Relaxed structures: Ag4HgGe2S7

In Ag4HgGe2S7, one Ag atom in 8 (site 2 of 4) was replaced by Mn, Cu or Au. All runs used one cell of 28 atoms, in which the atoms and the lattice relaxed.

Ag4HgGe2S7 (Cc), relaxed in r2SCAN+rVV10 (our DFT code):
{"group": "Cc", "cell": {"a": 17.55, "b": 6.731, "c": 10.524, "beta": 92.44}, "sites": [["Ag", "4a", 0.0625, 0.2726, 0.3545], ["Ag", "4a", 0.2155, 0.3072, 0.0572], ["Ag", "4a", 0.2762, 0.1707, 0.4468], ["Ag", "4a", 0.4981, 0.4001, 0.4877], ["Ge", "4a", 0.1374, 0.1797, 0.6993], ["Ge", "4a", 0.3479, 0.3305, 0.7704], ["Hg", "4a", 0.4297, 0.1636, 0.1805], ["S", "4a", 0.0496, 0.3321, 0.8131], ["S", "4a", 0.1056, 0.1271, 0.1544], ["S", "4a", 0.1621, 0.3429, 0.5272], ["S", "4a", 0.243, 0.1672, 0.8406], ["S", "4a", 0.3128, 0.3553, 0.2396], ["S", "4a", 0.3903, 0.1858, 0.5976], ["S", "4a", 0.4309, 0.2813, 0.9303]]}

Ag4HgGe2S7 (Cc), relaxed in PBE0 (our DFT code):
{"group": "Cc", "cell": {"a": 17.629, "b": 6.893, "c": 10.623, "beta": 93.41}, "sites": [["Ag", "4a", 0.0642, 0.2989, 0.3471], ["Ag", "4a", 0.2117, 0.3208, 0.0639], ["Ag", "4a", 0.2762, 0.1747, 0.4405], ["Ag", "4a", 0.4974, 0.3797, 0.4923], ["Ge", "4a", 0.1376, 0.178, 0.7007], ["Ge", "4a", 0.3473, 0.3263, 0.7753], ["Hg", "4a", 0.427, 0.1723, 0.1631], ["S", "4a", 0.0466, 0.3239, 0.8045], ["S", "4a", 0.1077, 0.1236, 0.1584], ["S", "4a", 0.163, 0.3346, 0.5304], ["S", "4a", 0.2427, 0.1738, 0.8465], ["S", "4a", 0.316, 0.3648, 0.2418], ["S", "4a", 0.3876, 0.1804, 0.6055], ["S", "4a", 0.4367, 0.296, 0.9293]]}

Ag4HgGe2S7 (Cc), relaxed in WC (SIESTA):
{"group": "Cc", "cell": {"a": 17.634, "b": 6.661, "c": 10.418, "beta": 92.44}, "sites": [["Ag", "4a", 0.062, 0.2719, 0.3518], ["Ag", "4a", 0.2169, 0.3079, 0.0558], ["Ag", "4a", 0.2765, 0.1751, 0.4551], ["Ag", "4a", 0.4962, 0.4114, 0.4865], ["Ge", "4a", 0.1368, 0.1775, 0.6995], ["Ge", "4a", 0.348, 0.3318, 0.7687], ["Hg", "4a", 0.4304, 0.1703, 0.1828], ["S", "4a", 0.0488, 0.3329, 0.8191], ["S", "4a", 0.1044, 0.1354, 0.1485], ["S", "4a", 0.1615, 0.3463, 0.5226], ["S", "4a", 0.2439, 0.158, 0.8423], ["S", "4a", 0.3104, 0.3458, 0.2418], ["S", "4a", 0.3937, 0.1851, 0.5929], ["S", "4a", 0.4322, 0.2662, 0.9319]]}

Mn substituting for Ag (site 2 of 4) in Ag4HgGe2S7 (Cc), 1 in 8, spin-polarized, relaxed in r2SCAN (our DFT code):
28
Lattice="-0.0454 -6.794 -0.0474 -9.0491 -3.4555 -0.0616 0.5361 -0.0691 -10.3952" pbc="T T T"
Ag -8.521 -9.548 -10.383
Ag -4.531 -8.054 -9.883
S -7.326 -4.931 -9.709
Ag -0.597 -1.946 -8.896
S -3.942 -5.662 -8.846
S -0.491 -4.614 -8.446
Ge -5.876 -4.661 -8.068
S -5.4 -2.512 -7.7
Ge -2.136 -5.656 -7.343
Hg -7.591 -8.136 -6.916
S -1.655 -0.958 -6.858
S -6.644 -5.731 -6.272
Ag -3.678 -2.186 -5.892
S -2.678 -4.539 -5.505
Ag -8.722 -4.521 -5.343
Ag -4.731 -5.719 -4.627
S -8.127 -9.002 -4.545
Mn -1.088 -4.629 -3.697
S -4.162 -8.016 -3.636
S -0.591 -2.297 -3.152
Ge -6.258 -9.059 -3.031
S -5.547 -4.402 -2.55
Ge -2.328 -1.176 -2.176
S -1.799 -5.86 -1.753
Hg -7.453 -5.817 -1.82
S -7.036 -8.192 -1.078
Ag -3.763 -4.519 -0.724
S -2.875 -2.172 -0.3

Mn substituting for Ag (site 2 of 4) in Ag4HgGe2S7 (Cc), 1 in 8, spin-polarized, relaxed in PBEsol (our DFT code):
28
Lattice="-0.0267 -6.7388 -0.0472 -8.9087 -3.4034 -0.0693 0.5189 -0.0708 -10.2329" pbc="T T T"
Ag -8.381 -9.408 -10.267
Ag -4.448 -7.926 -9.725
S -7.294 -4.829 -9.586
S -3.88 -5.623 -8.763
Ag -0.633 -2.011 -8.749
S -0.426 -4.574 -8.338
Ge -5.794 -4.588 -7.964
S -5.271 -2.442 -7.59
Ge -2.078 -5.631 -7.236
Hg -7.413 -8.025 -6.802
S -1.61 -0.997 -6.739
S -6.567 -5.637 -6.145
Ag -3.578 -2.251 -5.802
S -2.608 -4.526 -5.366
Ag -8.593 -4.424 -5.237
Ag -4.667 -5.637 -4.56
S -8.016 -8.892 -4.464
S -4.14 -7.932 -3.655
Mn -1.044 -4.579 -3.625
S -0.572 -2.309 -3.148
Ge -6.151 -8.988 -2.981
S -5.429 -4.378 -2.5
Ge -2.312 -1.162 -2.164
Hg -7.378 -5.729 -1.774
S -1.753 -5.778 -1.735
S -6.902 -8.085 -1.033
Ag -3.668 -4.487 -0.726
S -2.871 -2.167 -0.281

Mn substituting for Ag (site 2 of 4) in Ag4HgGe2S7 (Cc), 1 in 8, spin-polarized, relaxed in r2SCAN+rVV10 (our DFT code):
28
Lattice="-0.044 -6.7208 -0.0545 -9.0255 -3.4165 -0.079 0.5186 -0.0798 -10.3241" pbc="T T T"
Ag -8.494 -9.501 -10.328
Ag -4.531 -7.968 -9.867
S -7.299 -4.945 -9.664
S -3.942 -5.623 -8.792
Ag -0.589 -1.903 -8.817
S -0.501 -4.571 -8.425
Ge -5.868 -4.621 -8.02
S -5.405 -2.473 -7.674
Ge -2.137 -5.599 -7.305
Hg -7.604 -8.056 -6.906
S -1.679 -0.97 -6.793
S -6.629 -5.686 -6.223
Ag -3.741 -2.14 -5.849
S -2.665 -4.46 -5.482
Ag -8.699 -4.479 -5.356
Ag -4.696 -5.657 -4.629
S -8.113 -8.908 -4.533
Mn -1.095 -4.585 -3.676
S -4.162 -7.925 -3.602
S -0.599 -2.267 -3.148
Ge -6.246 -8.963 -3.032
S -5.516 -4.366 -2.549
Ge -2.322 -1.156 -2.149
Hg -7.453 -5.748 -1.877
S -1.79 -5.778 -1.722
S -7.028 -8.109 -1.084
Ag -3.776 -4.476 -0.714
S -2.854 -2.157 -0.276

Mn substituting for Ag (site 2 of 4) in Ag4HgGe2S7 (Cc), 1 in 8, spin-polarized, relaxed in HSE06 (our DFT code):
28
Lattice="-0.0636 -6.852 -0.0372 -9.0767 -3.5092 -0.0365 0.5602 -0.0524 -10.4528" pbc="T T T"
Ag -8.519 -9.561 -10.418
Ag -4.546 -8.175 -9.888
S -7.359 -4.925 -9.724
S -3.947 -5.684 -8.879
Ag -0.598 -2.023 -8.934
S -0.484 -4.658 -8.437
Ge -5.883 -4.711 -8.093
S -5.432 -2.563 -7.712
Ge -2.152 -5.692 -7.372
Hg -7.611 -8.231 -6.871
S -1.642 -0.933 -6.924
S -6.66 -5.803 -6.321
Ag -3.624 -2.203 -5.949
S -2.729 -4.592 -5.545
Ag -8.766 -4.613 -5.319
S -8.194 -9.117 -4.566
Ag -4.775 -5.779 -4.603
Mn -1.123 -4.653 -3.707
S -4.111 -8.088 -3.648
Ge -6.283 -9.125 -3.063
S -0.563 -2.306 -3.113
S -5.607 -4.429 -2.55
Ge -2.309 -1.193 -2.187
S -1.813 -5.941 -1.753
Hg -7.428 -5.87 -1.708
S -7.057 -8.259 -1.093
Ag -3.762 -4.539 -0.761
S -2.88 -2.188 -0.321

Mn substituting for Ag (site 2 of 4) in Ag4HgGe2S7 (Cc), 1 in 8, spin-polarized, relaxed in PBE0 (our DFT code):
28
Lattice="-0.0634 -6.8458 -0.0382 -9.0718 -3.5057 -0.0364 0.5606 -0.0539 -10.4482" pbc="T T T"
Ag -8.515 -9.559 -10.414
Ag -4.541 -8.168 -9.886
S -7.352 -4.927 -9.719
S -3.944 -5.68 -8.873
Ag -0.599 -2.018 -8.929
S -0.485 -4.654 -8.437
Ge -5.879 -4.709 -8.09
S -5.428 -2.562 -7.71
Ge -2.149 -5.687 -7.369
Hg -7.606 -8.222 -6.876
S -1.64 -0.932 -6.918
S -6.654 -5.801 -6.319
Ag -3.624 -2.202 -5.946
S -2.724 -4.587 -5.543
Ag -8.754 -4.608 -5.32
S -8.185 -9.107 -4.562
Ag -4.769 -5.774 -4.603
Mn -1.121 -4.649 -3.704
S -4.109 -8.079 -3.648
Ge -6.28 -9.116 -3.059
S -0.564 -2.302 -3.113
S -5.606 -4.427 -2.551
Ge -2.309 -1.192 -2.185
S -1.814 -5.935 -1.752
Hg -7.428 -5.864 -1.708
S -7.054 -8.252 -1.091
Ag -3.767 -4.537 -0.76
S -2.879 -2.189 -0.322

Cu substituting for Ag (site 2 of 4) in Ag4HgGe2S7 (Cc), 1 in 8, relaxed in r2SCAN (our DFT code):
28
Lattice="0.0072 -6.7663 -0.0631 -8.769 -3.374 -0.0296 0.5679 -0.0968 -10.4801" pbc="T T T"
Ag 0.545 -6.109 -10.478
Ag -4.286 -7.923 -9.937
S -7.078 -4.889 -9.809
S -3.742 -5.633 -8.882
Ag -0.617 -2.021 -8.942
S -0.335 -4.651 -8.525
Ge -5.659 -4.599 -8.149
S -5.112 -2.48 -7.769
Ge -1.963 -5.653 -7.355
Hg -7.173 -8.029 -6.948
S -1.525 -0.984 -6.881
S -6.44 -5.593 -6.322
Ag -3.465 -2.315 -5.861
S -2.366 -4.571 -5.483
Ag -8.42 -4.292 -5.207
Ag -4.547 -5.462 -4.682
S -7.614 -8.782 -4.465
S -4.121 -7.918 -3.749
Cu -0.913 -4.723 -3.711
S -0.722 -2.416 -3.286
Ge -5.992 -8.973 -2.93
S -5.362 -4.314 -2.524
Ge -2.317 -1.232 -2.194
S -1.692 -5.902 -1.922
Hg -7.432 -5.608 -1.915
S -6.759 -7.99 -1.104
Ag -3.538 -4.666 -0.705
S -2.856 -2.232 -0.334

Cu substituting for Ag (site 2 of 4) in Ag4HgGe2S7 (Cc), 1 in 8, relaxed in PBEsol (our DFT code):
28
Lattice="0.008 -6.7121 -0.0446 -8.7091 -3.3458 -0.0362 0.5452 -0.0692 -10.2983" pbc="T T T"
Ag 0.55 -5.982 -10.321
Ag -4.277 -7.853 -9.752
S -7.125 -4.772 -9.641
S -3.732 -5.585 -8.789
Ag -0.64 -2.06 -8.755
S -0.316 -4.587 -8.388
Ge -5.631 -4.538 -8.015
S -5.062 -2.414 -7.632
Ge -1.963 -5.597 -7.232
Hg -7.131 -7.973 -6.796
S -1.517 -0.987 -6.748
S -6.418 -5.544 -6.185
Ag -3.428 -2.302 -5.774
S -2.385 -4.515 -5.346
Ag -8.356 -4.267 -5.144
Ag -4.525 -5.456 -4.616
S -7.622 -8.736 -4.383
S -4.093 -7.832 -3.715
Cu -0.918 -4.631 -3.612
S -0.674 -2.372 -3.246
Ge -5.953 -8.905 -2.875
S -5.312 -4.306 -2.498
Ge -2.294 -1.193 -2.162
S -1.692 -5.793 -1.842
Hg -7.382 -5.549 -1.814
S -6.717 -7.917 -1.036
Ag -3.55 -4.567 -0.713
S -2.837 -2.209 -0.295

Cu substituting for Ag (site 2 of 4) in Ag4HgGe2S7 (Cc), 1 in 8, relaxed in r2SCAN+rVV10 (our DFT code):
28
Lattice="0.0085 -6.6926 -0.0826 -8.7318 -3.3354 -0.0596 0.5414 -0.1266 -10.4227" pbc="T T T"
Ag -8.183 -9.469 -10.492
Ag -4.291 -7.829 -9.964
S -7.029 -4.928 -9.789
Ag -0.624 -1.987 -8.925
S -3.751 -5.612 -8.821
S -0.349 -4.629 -8.533
Ge -5.66 -4.558 -8.111
S -5.103 -2.445 -7.758
Ge -1.958 -5.624 -7.339
Hg -7.175 -7.938 -6.985
S -1.53 -1.025 -6.841
S -6.439 -5.54 -6.281
Ag -3.51 -2.305 -5.828
S -2.336 -4.523 -5.477
Ag -8.404 -4.227 -5.204
Ag -4.523 -5.37 -4.695
S -7.573 -8.674 -4.487
S -4.11 -7.814 -3.756
Cu -0.913 -4.715 -3.704
S -0.753 -2.411 -3.293
Ge -5.971 -8.872 -2.942
S -5.321 -4.28 -2.519
Ge -2.325 -1.233 -2.18
Hg -7.421 -5.522 -2.016
S -1.678 -5.846 -1.904
S -6.754 -7.89 -1.129
Ag -3.547 -4.674 -0.689
S -2.857 -2.242 -0.327

Cu substituting for Ag (site 2 of 4) in Ag4HgGe2S7 (Cc), 1 in 8, relaxed in HSE06 (our DFT code):
28
Lattice="0.0076 -6.8396 -0.0306 -8.7761 -3.4104 0.0205 0.6088 -0.0471 -10.5302" pbc="T T T"
Ag 0.604 -6.037 -10.528
Ag -4.245 -8.002 -9.877
S -7.1 -4.83 -9.797
S -3.708 -5.628 -8.91
Ag -0.595 -2.096 -8.925
S -0.297 -4.679 -8.487
Ge -5.627 -4.622 -8.164
S -5.107 -2.5 -7.771
Ge -1.953 -5.667 -7.355
Hg -7.119 -8.088 -6.878
S -1.504 -0.922 -6.921
S -6.416 -5.63 -6.353
Ag -3.387 -2.308 -5.901
S -2.397 -4.605 -5.491
Ag -8.419 -4.329 -5.163
Ag -4.549 -5.567 -4.646
S -7.582 -8.863 -4.435
S -4.099 -8.026 -3.708
Cu -0.901 -4.754 -3.706
S -0.678 -2.389 -3.245
Ge -5.975 -9.062 -2.895
S -5.413 -4.342 -2.525
Ge -2.297 -1.23 -2.186
S -1.707 -5.967 -1.9
Hg -7.426 -5.671 -1.747
S -6.727 -8.061 -1.073
Ag -3.541 -4.647 -0.734
S -2.848 -2.23 -0.333

Cu substituting for Ag (site 2 of 4) in Ag4HgGe2S7 (Cc), 1 in 8, relaxed in PBE0 (our DFT code):
28
Lattice="0.0078 -6.8325 -0.0322 -8.7692 -3.4065 0.0194 0.608 -0.0494 -10.5267" pbc="T T T"
Ag 0.602 -6.038 -10.523
Ag -4.241 -7.994 -9.877
S -7.09 -4.831 -9.796
S -3.705 -5.624 -8.905
Ag -0.595 -2.088 -8.924
S -0.298 -4.675 -8.486
Ge -5.622 -4.619 -8.161
S -5.104 -2.498 -7.77
Ge -1.951 -5.662 -7.354
Hg -7.115 -8.079 -6.88
S -1.503 -0.922 -6.918
S -6.412 -5.625 -6.352
Ag -3.388 -2.305 -5.898
S -2.393 -4.6 -5.491
Ag -8.413 -4.324 -5.161
Ag -4.545 -5.561 -4.646
S -7.573 -8.852 -4.436
S -4.096 -8.017 -3.707
Cu -0.9 -4.755 -3.707
S -0.68 -2.388 -3.245
Ge -5.97 -9.053 -2.895
S -5.408 -4.338 -2.525
Ge -2.296 -1.23 -2.186
S -1.705 -5.963 -1.9
Hg -7.421 -5.667 -1.753
S -6.722 -8.053 -1.075
Ag -3.539 -4.647 -0.732
S -2.846 -2.229 -0.335

Cu substituting for Ag (site 2 of 4) in Ag4HgGe2S7 (Cc), 1 in 8, relaxed in WC (SIESTA):
28
Lattice="0.0017 -6.6269 -0.0897 -8.7731 -3.3114 -0.0718 0.5334 -0.137 -10.342" pbc="T T T"
Ag -8.172 -9.538 -10.473
Ag -4.345 -7.773 -9.991
S -7.07 -5.037 -9.726
S -3.8 -5.621 -8.77
Ag -0.609 -2.016 -8.823
S -0.317 -4.638 -8.564
Ge -5.701 -4.496 -8.031
S -5.119 -2.346 -7.727
Ge -1.951 -5.615 -7.316
Hg -7.241 -7.851 -6.966
S -1.541 -1.11 -6.747
S -6.515 -5.482 -6.171
Ag -3.578 -2.318 -5.779
S -2.308 -4.458 -5.431
Ag -8.463 -4.147 -5.165
Ag -4.516 -5.253 -4.733
S -7.644 -8.561 -4.495
S -4.143 -7.677 -3.778
Cu -0.923 -4.693 -3.637
S -0.761 -2.386 -3.31
Ge -6.003 -8.782 -2.933
S -5.305 -4.288 -2.52
Ge -2.35 -1.209 -2.151
Hg -7.482 -5.404 -2.043
S -1.693 -5.736 -1.808
S -6.857 -7.8 -1.11
Ag -3.619 -4.607 -0.664
S -2.872 -2.237 -0.259

Au substituting for Ag (site 2 of 4) in Ag4HgGe2S7 (Cc), 1 in 8, relaxed in r2SCAN (our DFT code) (doubtful: the cells may differ in a second way, such as a distortion that only some of them made, so their differences needn't come from the stated change):
28
Lattice="-0.0133 -6.8512 0.0246 -8.7717 -3.4427 0.0475 0.6063 0.0387 -10.585" pbc="T T T"
Ag -7.919 -9.447 -10.509
Ag -4.178 -8.026 -9.874
S -7.061 -4.861 -9.791
S -3.702 -5.633 -8.97
Ag -0.528 -2.083 -8.849
S -0.189 -4.662 -8.592
Ge -5.602 -4.595 -8.149
S -5.074 -2.449 -7.832
Ge -1.893 -5.615 -7.504
S -1.476 -0.826 -6.929
Hg -7.137 -8.117 -6.758
S -6.414 -5.557 -6.324
Ag -3.533 -1.926 -5.88
S -2.342 -4.283 -5.8
Ag 0.277 -0.694 -5.076
Ag -4.477 -5.417 -4.752
S -7.555 -8.748 -4.323
Au -1.806 -5.249 -3.769
S -4.091 -7.964 -3.562
S -0.68 -2.312 -3.282
Ge -5.942 -9.096 -2.844
S -5.399 -4.382 -2.541
Ge -2.269 -1.299 -2.106
Hg -7.452 -5.742 -1.762
S -1.735 -6.054 -1.602
S -6.659 -8.089 -0.993
Ag -3.692 -4.662 -0.677
S -2.747 -2.345 -0.257

Au substituting for Ag (site 2 of 4) in Ag4HgGe2S7 (Cc), 1 in 8, relaxed in PBEsol (our DFT code) (doubtful: the cells may differ in a second way, such as a distortion that only some of them made, so their differences needn't come from the stated change):
28
Lattice="-0.0143 -6.7753 0.0259 -8.6949 -3.4061 0.01 0.5556 0.041 -10.4" pbc="T T T"
Ag -7.896 -9.325 -10.354
Ag -4.222 -7.923 -9.733
S -7.082 -4.778 -9.652
S -3.721 -5.591 -8.874
Ag -0.581 -2.068 -8.735
S -0.202 -4.571 -8.465
Ge -5.595 -4.528 -8.012
S -5.06 -2.373 -7.701
Ge -1.91 -5.565 -7.401
S -1.456 -0.85 -6.805
Hg -7.141 -8.04 -6.637
S -6.397 -5.512 -6.177
Ag -3.503 -1.899 -5.818
S -2.415 -4.232 -5.699
Ag -8.362 -4.171 -5.029
Ag -4.431 -5.434 -4.68
S -7.604 -8.696 -4.253
Au -1.752 -5.151 -3.698
S -4.072 -7.834 -3.56
S -0.657 -2.315 -3.258
Ge -5.911 -9 -2.825
S -5.316 -4.36 -2.518
Ge -2.248 -1.269 -2.094
Hg -7.381 -5.639 -1.757
S -1.704 -5.954 -1.54
S -6.631 -7.982 -0.972
Ag -3.646 -4.593 -0.684
S -2.761 -2.315 -0.235

Au substituting for Ag (site 2 of 4) in Ag4HgGe2S7 (Cc), 1 in 8, relaxed in r2SCAN+rVV10 (our DFT code) (doubtful: the cells may differ in a second way, such as a distortion that only some of them made, so their differences needn't come from the stated change):
28
Lattice="-0.0096 -6.7601 0.0134 -8.7175 -3.3923 0.0225 0.5794 0.0208 -10.5339" pbc="T T T"
Ag -7.901 -9.407 -10.478
Ag -4.148 -7.928 -9.878
S -7.014 -4.88 -9.765
S -3.699 -5.578 -8.924
Ag -0.561 -2.018 -8.812
S -0.195 -4.605 -8.592
Ge -5.592 -4.538 -8.113
S -5.074 -2.395 -7.818
Ge -1.888 -5.539 -7.484
S -1.491 -0.831 -6.869
Hg -7.158 -8.035 -6.744
S -6.387 -5.492 -6.281
S -2.288 -4.179 -5.795
Ag -3.585 -1.886 -5.85
Ag -8.383 -4.098 -5.078
Ag -4.405 -5.332 -4.785
S -7.542 -8.604 -4.301
Au -1.771 -5.148 -3.758
S -4.082 -7.825 -3.552
S -0.69 -2.29 -3.308
Ge -5.915 -8.979 -2.844
S -5.36 -4.351 -2.565
Ge -2.258 -1.281 -2.11
Hg -7.422 -5.686 -1.819
S -1.717 -5.959 -1.593
S -6.631 -7.997 -0.987
Ag -3.715 -4.637 -0.68
S -2.715 -2.347 -0.269

Au substituting for Ag (site 2 of 4) in Ag4HgGe2S7 (Cc), 1 in 8, relaxed in HSE06 (our DFT code) (doubtful: the cells may differ in a second way, such as a distortion that only some of them made, so their differences needn't come from the stated change):
28
Lattice="0.0162 -6.9329 0.0368 -8.8043 -3.4457 0.1223 0.692 0.055 -10.6465" pbc="T T T"
Ag -7.845 -9.438 -10.481
Ag -4.108 -8.104 -9.855
S -7.011 -4.815 -9.821
S -3.602 -5.656 -9.011
Ag -0.398 -2.135 -8.869
S -0.095 -4.719 -8.566
Ge -5.51 -4.652 -8.196
S -5.002 -2.506 -7.836
Ge -1.817 -5.672 -7.512
S -1.428 -0.81 -6.984
Hg -6.97 -8.202 -6.75
S -6.337 -5.639 -6.415
Ag -3.421 -1.979 -5.873
S -2.277 -4.362 -5.792
Ag 0.087 -0.595 -4.941
Ag -4.516 -5.217 -4.768
S -7.473 -8.827 -4.334
Au -1.794 -5.324 -3.746
S -4.039 -8.097 -3.529
S -0.669 -2.323 -3.209
Ge -5.907 -9.182 -2.816
S -5.44 -4.395 -2.516
Ge -2.285 -1.318 -2.065
S -1.739 -6.142 -1.588
Hg -7.447 -5.798 -1.635
S -6.638 -8.157 -0.979
Ag -3.646 -4.661 -0.697
S -2.772 -2.337 -0.208

Au substituting for Ag (site 2 of 4) in Ag4HgGe2S7 (Cc), 1 in 8, relaxed in PBE0 (our DFT code) (doubtful: the cells may differ in a second way, such as a distortion that only some of them made, so their differences needn't come from the stated change):
28
Lattice="-0.0006 -6.9255 0.0313 -8.785 -3.4637 0.079 0.6414 0.0481 -10.6216" pbc="T T T"
Ag -7.886 -9.454 -10.493
Ag -4.172 -8.104 -9.859
S -7.041 -4.832 -9.816
S -3.667 -5.664 -8.983
Ag -0.48 -2.115 -8.901
S -0.16 -4.699 -8.557
Ge -5.567 -4.64 -8.175
S -5.055 -2.498 -7.827
Ge -1.87 -5.668 -7.503
S -1.449 -0.81 -6.981
Hg -7.057 -8.188 -6.755
S -6.395 -5.629 -6.381
Ag -3.44 -1.979 -5.899
S -2.354 -4.376 -5.785
Ag 0.259 -0.719 -5.073
Ag -4.531 -5.379 -4.725
S -7.51 -8.861 -4.347
Au -1.79 -5.324 -3.756
S -4.061 -8.077 -3.559
S -0.665 -2.319 -3.241
Ge -5.923 -9.176 -2.842
S -5.431 -4.389 -2.516
Ge -2.276 -1.311 -2.097
Hg -7.449 -5.786 -1.687
S -1.737 -6.141 -1.597
S -6.648 -8.142 -1.011
Ag -3.65 -4.682 -0.689
S -2.782 -2.343 -0.252

Au substituting for Ag (site 2 of 4) in Ag4HgGe2S7 (Cc), 1 in 8, relaxed in WC (SIESTA) (doubtful: the cells may differ in a second way, such as a distortion that only some of them made, so their differences needn't come from the stated change):
28
Lattice="-0.0111 -6.6868 0.0351 -8.637 -3.3575 0.0598 0.6057 0.054 -10.5254" pbc="T T T"
Ag -3.967 -7.96 -9.922
S -7.126 -4.867 -9.647
S -3.682 -5.565 -8.975
S -0.107 -4.637 -8.633
Ag -0.633 -2.17 -8.517
Ge -5.546 -4.476 -8.093
S -5.003 -2.298 -7.859
Ge -1.862 -5.5 -7.494
Hg -7.055 -7.913 -6.658
S -1.601 -0.861 -6.729
S -6.297 -5.393 -6.174
S -2.051 -4.016 -5.803
Ag -3.718 -2.056 -5.753
Ag -8.287 -4.038 -5.092
Ag -4.247 -4.956 -4.839
S -7.565 -8.468 -4.246
Au -1.664 -5.029 -3.709
S -4.061 -7.599 -3.569
S -0.583 -2.26 -3.352
Ge -5.858 -8.836 -2.807
S -5.275 -4.321 -2.575
Ge -2.207 -1.248 -2.154
Hg -7.358 -5.494 -1.639
S -1.742 -5.824 -1.518
S -6.558 -7.87 -0.899
Ag -3.754 -4.497 -0.624
S -2.507 -2.366 -0.253
Ag -8.345 -9.398 -0.031
